Relaxed structures: Pb3ZnSTe3

Films of Pb3ZnSTe3 were cut with (010) or (110) faces. Each has the bulk's composition, and bare surfaces. Indices refer to the conventional cell of the ordered crystal (Amm2). The in-plane lattice was held at the bulk's, and all atoms relaxed.

Pb3ZnSTe3 (Amm2), relaxed in HSE06:
{"group": "Amm2", "cell": {"a": 4.434, "b": 11.861, "c": 9.879}, "sites": [["Pb", "2a", 0, 0, 0.2592], ["Pb", "4e", 0.5, 0.2266, 0.51], ["S", "2b", 0.5, 0, 0.4291], ["Te", "2b", 0.5, 0, 0.9929], ["Te", "4d", 0, 0.2124, 0.7302], ["Zn", "2a", 0, 0, 0.8385]]}

The (010) surface of Pb3ZnSTe3 (Amm2), 11.8 Å film, relaxed in HSE06:
16
Lattice="9.8733 0 0 0 4.4352 0 0 0 24.2928" pbc="T T F"
Pb 9.755 2.218 6.69
Te 7.791 0 6.93
Te 4.988 2.218 9.1
Zn 6.484 0 9.201
S 0.688 2.218 9.248
Pb 2.393 0 9.359
Te 7.528 0 11.839
Pb 9.741 2.218 12.042
Pb 4.804 2.218 12.251
Te 2.591 0 12.453
Pb 7.329 0 14.934
S 5.625 2.218 15.045
Zn 1.547 0 15.092
Te 0.051 2.218 15.192
Te 2.854 0 17.362
Pb 4.818 2.218 17.603

The (010) surface of Pb3ZnSTe3 (Amm2), 11.8 Å film, relaxed in PBEsol:
16
Lattice="9.5443 0 0 0 4.4007 0 0 0 24.2928" pbc="T T F"
Pb 9.504 2.2 6.749
Te 7.525 0 6.936
Te 4.809 2.2 9.047
Zn 6.293 0 9.222
S 0.576 2.2 9.346
Pb 2.282 0 9.386
Te 7.256 0 11.822
Pb 9.476 2.2 12.111
Pb 4.704 2.2 12.182
Te 2.484 0 12.471
Pb 7.054 0 14.907
S 5.348 2.2 14.946
Zn 1.521 0 15.071
Te 0.037 2.2 15.246
Te 2.753 0 17.356
Pb 4.732 2.2 17.544

The (010) surface of Pb3ZnSTe3 (Amm2), 11.8 Å film, relaxed in r2SCAN:
16
Lattice="9.9016 0 0 0 4.4306 0 0 0 24.2928" pbc="T T F"
Pb 9.809 2.215 6.719
Te 7.83 0 6.949
Te 5.008 2.215 9.062
Zn 6.492 0 9.192
S 0.676 2.215 9.292
Pb 2.395 0 9.373
Te 7.544 0 11.816
Pb 9.754 2.215 12.059
Pb 4.803 2.215 12.234
Te 2.593 0 12.477
Pb 7.346 0 14.92
S 5.627 2.215 15
Zn 1.541 0 15.101
Te 0.057 2.215 15.23
Te 2.88 0 17.343
Pb 4.858 2.215 17.574

The (110) surface of Pb3ZnSTe3 (Amm2), 10.3 Å film, relaxed in HSE06:
40
Lattice="9.8733 0 0 0 12.6625 0 0 0 23.1267" pbc="T T F"
Te 7.513 3.333 6.473
Pb 5.053 9.282 6.638
Te 9.714 11.854 7.365
S 5.471 11.653 7.526
Pb 2.498 5.754 7.759
Zn 6.875 5.358 7.9
Pb 5.536 1.736 8.227
Te 7.356 7.897 8.165
Pb 9.626 2.04 8.378
Te 2.655 8.688 8.563
Pb 7.337 10.949 9.337
S 0.704 4.87 9.4
Te 4.836 4.646 9.493
Zn 1.253 11.41 9.451
Te 2.502 0.943 10.403
Pb 0.262 7.379 10.524
Te 7.529 1.671 10.7
Pb 4.853 7.898 10.652
Pb 2.278 4.009 11.563
Zn 6.505 4.009 11.563
Te 0.013 10.34 11.563
S 5.526 10.34 11.563
Te 7.529 6.347 12.427
Pb 4.853 0.12 12.475
Pb 0.262 0.639 12.603
Te 2.502 7.075 12.724
Te 4.836 3.372 13.634
S 0.704 3.148 13.727
Zn 1.253 9.27 13.676
Pb 7.337 9.732 13.79
Te 2.655 11.993 14.563
Pb 9.626 5.978 14.749
Pb 5.536 6.282 14.899
Te 7.356 0.121 14.961
Zn 6.875 2.66 15.227
Pb 2.498 2.264 15.368
S 5.471 9.027 15.601
Te 9.714 8.826 15.762
Pb 5.053 11.399 16.488
Te 7.513 4.685 16.654

The (110) surface of Pb3ZnSTe3 (Amm2), 10.3 Å film, relaxed in PBEsol:
40
Lattice="9.5443 0 0 0 12.573 0 0 0 23.1267" pbc="T T F"
Te 7.277 3.326 6.542
Pb 4.927 9.169 6.745
Te 9.431 11.736 7.385
S 5.256 11.581 7.546
Pb 2.316 5.744 7.792
Zn 6.773 5.313 8.03
Pb 5.241 1.704 8.272
Te 7.26 7.844 8.308
Pb 9.355 2.006 8.407
Te 2.513 8.674 8.604
S 0.512 4.822 9.417
Pb 7.115 10.927 9.407
Te 4.641 4.639 9.508
Zn 1.309 11.297 9.45
Te 2.496 0.968 10.35
Pb 0.175 7.334 10.557
Pb 4.727 7.804 10.647
Te 7.245 1.653 10.701
Pb 2.136 3.981 11.563
Zn 6.251 3.981 11.563
Te 0.051 10.267 11.563
S 5.311 10.267 11.563
Te 7.245 6.308 12.425
Pb 4.727 0.157 12.48
Pb 0.175 0.627 12.57
Te 2.496 6.994 12.777
Te 4.641 3.322 13.619
S 0.512 3.139 13.71
Zn 1.309 9.237 13.676
Pb 7.115 9.608 13.72
Te 2.513 11.861 14.523
Pb 9.355 5.956 14.72
Te 7.26 0.117 14.818
Pb 5.241 6.257 14.854
Zn 6.773 2.648 15.096
Pb 2.316 2.218 15.334
S 5.256 8.953 15.58
Te 9.431 8.798 15.742
Pb 4.927 11.365 16.381
Te 7.277 4.635 16.585

The (110) surface of Pb3ZnSTe3 (Amm2), 10.3 Å film, relaxed in r2SCAN:
40
Lattice="9.9016 0 0 0 12.6671 0 0 0 23.1267" pbc="T T F"
Te 7.533 3.361 6.489
Pb 5.071 9.263 6.652
Te 9.746 11.844 7.376
S 5.476 11.644 7.544
Pb 2.509 5.755 7.755
Zn 6.887 5.354 7.94
Te 7.419 7.876 8.148
Pb 5.558 1.723 8.241
Pb 9.655 2.054 8.374
Te 2.659 8.699 8.571
Pb 7.364 10.913 9.339
S 0.695 4.866 9.394
Te 4.849 4.646 9.507
Zn 1.249 11.422 9.46
Te 2.517 0.934 10.382
Pb 0.239 7.376 10.517
Te 7.566 1.693 10.712
Pb 4.846 7.895 10.672
Pb 2.276 4.011 11.563
Zn 6.527 4.011 11.563
Te 0.025 10.344 11.563
S 5.529 10.344 11.563
Te 7.566 6.328 12.414
Pb 4.846 0.126 12.455
Pb 0.239 0.645 12.61
Te 2.517 7.087 12.745
Te 4.849 3.375 13.62
S 0.695 3.155 13.733
Zn 1.249 9.266 13.666
Pb 7.364 9.775 13.788
Te 2.659 11.99 14.555
Pb 9.655 5.967 14.753
Pb 5.558 6.298 14.885
Te 7.419 0.145 14.978
Zn 6.887 2.667 15.187
Pb 2.509 2.266 15.371
S 5.476 9.044 15.583
Te 9.746 8.844 15.75
Pb 5.071 11.425 16.475
Te 7.533 4.66 16.638
